Relaxed structures: YCoF5

One point defect at a time was put into YCoF5: Co-on-Y antisite; Y interstitial. The perfect cell has 28 atoms. Its lattice was held, and the atoms relaxed.

YCoF5 (C2/c), spin-polarized, relaxed in r2SCAN (our DFT code):
{"group": "C2/c", "cell": {"a": 8.956, "b": 6.666, "c": 7.493, "beta": 114.16}, "sites": [["Co", "4a", 0, 0, 0], ["F", "4e", 0, 0.1118, 0.25], ["F", "8f", 0.0103, 0.3135, 0.9656], ["F", "8f", 0.2393, 0.0274, 0.6254], ["Y", "4e", 0, 0.4467, 0.25]]}

YCoF5 (C2/c), spin-polarized, relaxed in r2SCAN+rVV10 (our DFT code):
{"group": "C2/c", "cell": {"a": 8.929, "b": 6.642, "c": 7.464, "beta": 114.1}, "sites": [["Co", "4a", 0, 0, 0], ["F", "4e", 0, 0.1112, 0.25], ["F", "8f", 0.0118, 0.3133, 0.9659], ["F", "8f", 0.2391, 0.0294, 0.6262], ["Y", "4e", 0, 0.4464, 0.25]]}

YCoF5 (C2/c), spin-polarized, relaxed in LDA (SIESTA):
{"group": "C2/c", "cell": {"a": 8.795, "b": 6.491, "c": 7.359, "beta": 114.24}, "sites": [["Co", "4a", 0, 0, 0], ["F", "4e", 0, 0.1056, 0.25], ["F", "8f", 0.0122, 0.3123, 0.9673], ["F", "8f", 0.2383, 0.0285, 0.6251], ["Y", "4e", 0, 0.4454, 0.25]]}

A neutral Co-on-Y antisite in YCoF5 (C2/c), 28-atom cell, spin-polarized, relaxed in r2SCAN (our DFT code):
28
Lattice="0 -6.6662 0 -1.3999 3.3331 -6.8386 8.9563 0 0.015" pbc="T T T"
Co -1.264 -3.341 -6.803
Co 3.035 0.025 -6.795
F 2.909 -2.08 -6.574
F 7.426 1.258 -6.577
F 4.845 -0.183 -6.052
F 0.518 -3.473 -5.916
Co 2.309 -3.405 -5.123
F 6.787 -2.619 -5.116
Y 6.787 -0.347 -5.116
F 2.309 0.709 -5.123
F 4.1 -3.473 -4.33
F -0.228 -0.183 -4.194
F 1.709 -2.08 -3.673
F 6.147 1.258 -3.655
Co 1.582 0.025 -3.452
Co 5.881 -3.341 -3.444
F 5.8 -1.26 -3.197
F 1.316 -4.65 -3.125
F 3.324 0.138 -2.584
F 7.674 -3.181 -2.544
Y 0.752 -3.016 -1.786
F 5.161 -4.071 -1.706
F 0.856 -0.738 -1.702
Y 5.265 0.317 -1.622
F 2.693 -3.195 -0.824
F 7.3 0.152 -0.849
F 4.701 -1.317 -0.283
F 0.217 -4.593 -0.211

A neutral Co-on-Y antisite in YCoF5 (C2/c), 28-atom cell, spin-polarized, relaxed in PBEsol (our DFT code):
28
Lattice="0 -6.6522 0 -1.3889 3.3261 -6.799 8.9145 0 0.0091" pbc="T T T"
Co -1.233 -3.341 -6.752
Co 3.018 0.027 -6.756
F 2.901 -2.077 -6.539
F 7.401 1.246 -6.541
F 4.827 -0.178 -6.02
F 0.532 -3.445 -5.885
Co 2.301 -3.386 -5.096
F 6.758 -2.617 -5.091
Y 6.758 -0.351 -5.091
F 2.301 0.732 -5.096
F 4.07 -3.445 -4.307
F -0.224 -0.178 -4.171
F 1.701 -2.077 -3.653
F 6.116 1.246 -3.642
Co 5.836 -3.341 -3.439
Co 1.585 0.027 -3.436
F 5.774 -1.254 -3.186
F 1.301 -4.644 -3.097
F 7.625 -3.183 -2.552
F 3.318 0.138 -2.568
Y 0.738 -3.015 -1.777
F 5.137 -4.073 -1.707
F 0.854 -0.747 -1.686
Y 5.254 0.311 -1.615
F 2.674 -3.188 -0.825
F 7.281 0.143 -0.831
F 4.69 -1.318 -0.296
F 0.218 -4.58 -0.206

A neutral Co-on-Y antisite in YCoF5 (C2/c), 28-atom cell, spin-polarized, relaxed in r2SCAN+rVV10 (our DFT code):
28
Lattice="0 -6.6418 0 -1.4008 3.3209 -6.8171 8.9295 0 0.0217" pbc="T T T"
Co -1.261 -3.33 -6.781
Co 3.017 0.024 -6.768
F 7.391 1.254 -6.554
F 2.886 -2.071 -6.545
F 4.824 -0.187 -6.028
F 0.508 -3.474 -5.894
Co 2.298 -3.416 -5.105
F 6.763 -2.612 -5.094
Y 6.763 -0.347 -5.094
F 2.298 0.72 -5.105
F 4.087 -3.474 -4.316
F -0.228 -0.187 -4.182
F 1.71 -2.071 -3.665
F 6.134 1.254 -3.634
Co 5.857 -3.33 -3.429
Co 1.578 0.024 -3.442
F 5.77 -1.256 -3.181
F 1.31 -4.627 -3.131
F 3.313 0.146 -2.571
F 7.643 -3.164 -2.528
Y 0.747 -3.002 -1.785
F 5.142 -4.054 -1.694
F 0.855 -0.733 -1.699
Y 5.25 0.319 -1.608
F 2.683 -3.175 -0.822
F 7.283 0.157 -0.843
F 4.687 -1.306 -0.262
F 0.227 -4.577 -0.212

A neutral Co-on-Y antisite in YCoF5 (C2/c), 28-atom cell, spin-polarized, relaxed in LDA (SIESTA):
28
Lattice="0 -6.4913 0 -1.3696 3.2457 -6.7113 8.7949 0 0.0081" pbc="T T T"
Co -1.186 -3.261 -6.654
Co 2.965 0.03 -6.67
F 7.306 1.219 -6.481
F 2.852 -2.002 -6.411
F 4.778 -0.174 -5.975
F 0.528 -3.407 -5.809
Co 2.271 -3.371 -5.03
F 6.668 -2.588 -5.026
Y 6.668 -0.344 -5.026
F 2.271 0.65 -5.03
F 4.013 -3.407 -4.252
F -0.236 -0.174 -4.085
F 1.69 -2.002 -3.65
F 6.031 1.219 -3.572
Co 5.728 -3.261 -3.407
Co 1.577 0.03 -3.391
F 1.338 -4.483 -3.186
F 5.673 -1.234 -3.133
F 7.501 -3.116 -2.527
F 3.284 0.164 -2.502
Y 0.719 -2.93 -1.791
F 5.057 -3.945 -1.672
F 0.854 -0.699 -1.677
Y 5.192 0.316 -1.559
F 2.627 -3.082 -0.848
F 7.205 0.13 -0.814
F 0.239 -4.48 -0.217
F 4.573 -1.238 -0.163
